Relaxed structures: Ni3Zn2Sn2

Films of Ni3Zn2Sn2 with (001) faces were cut to different thicknesses. Each has the bulk's composition, and bare surfaces. Indices refer to the conventional cell of the ordered crystal (C2/m). The in-plane lattice was held at the bulk's, and all atoms relaxed.

The (001) surface of Ni3Zn2Sn2 (C2/m), 4.7 Å film, relaxed in PBEsol (VASP):
7
Lattice="6.2412 0.0005 0 -1.2717 3.7754 0 0 0 16.1511" pbc="T T F"
Zn 4.415 3.589 6.579
Sn 1.706 2.677 6.982
Ni 3.778 1.273 7.312
Ni 1.242 0.418 8.076
Ni 3.676 3.34 8.839
Sn -0.493 1.936 9.169
Zn 3.039 1.024 9.572

The (001) surface of Ni3Zn2Sn2 (C2/m), 9.4 Å film, relaxed in PBEsol (VASP):
14
Lattice="6.2412 0.0005 0 -1.2717 3.7754 0 0 0 20.8614" pbc="T T F"
Sn 1.063 2.46 6.519
Ni 3.112 1.048 6.633
Zn 3.813 3.386 7.274
Ni 1.1 0.371 7.939
Zn 3.458 1.165 8.946
Sn 0.139 2.149 9.533
Ni 4.246 3.532 9.688
Ni 4.45 1.499 11.173
Sn 2.316 2.882 11.328
Zn 0.269 0.091 11.915
Ni 2.627 0.885 12.923
Zn 4.884 1.645 13.587
Ni 0.615 0.207 14.229
Sn 1.393 2.571 14.343

The (001) surface of Ni3Zn2Sn2 (C2/m), 14.1 Å film, relaxed in PBEsol (VASP):
21
Lattice="6.2412 0.0005 0 -1.2717 3.7754 0 0 0 25.5717" pbc="T T F"
Sn 1.073 2.463 6.54
Ni 3.125 1.053 6.635
Zn 3.826 3.391 7.265
Ni 1.107 0.373 7.944
Zn 3.456 1.164 8.948
Sn 0.091 2.133 9.536
Ni 4.229 3.527 9.679
Ni 4.411 1.486 11.198
Sn 2.295 2.875 11.279
Zn 0.185 0.062 11.983
Ni 2.485 0.837 12.786
Zn 4.784 1.611 13.588
Sn 1.403 2.574 14.293
Ni 0.558 0.188 14.374
Ni -0.532 1.923 15.892
Sn 3.607 3.317 16.036
Zn 1.514 0.51 16.624
Ni 3.862 1.301 17.627
Zn -0.129 2.059 18.307
Ni 1.845 0.621 18.936
Sn 2.624 2.986 19.032
